Relaxed structures: CsMg2Cd2As3

In CsMg2Cd2As3, every Cd atom was replaced by Zn, Hg or Pb. Each began in the structure of CsMg2Cd2As3, and the atoms and the lattice relaxed within its symmetry.

CsMg2Zn2As3 (Pmmm), relaxed in PBEsol (VASP):
{"group": "Pmmm", "cell": {"a": 4.191, "b": 4.377, "c": 10.611}, "sites": [["As", "1c", 0, 0, 0.5], ["As", "2t", 0.5, 0.5, 0.2128], ["Cs", "1a", 0, 0, 0], ["Mg", "2s", 0.5, 0, 0.3444], ["Zn", "2r", 0, 0.5, 0.3412]]}
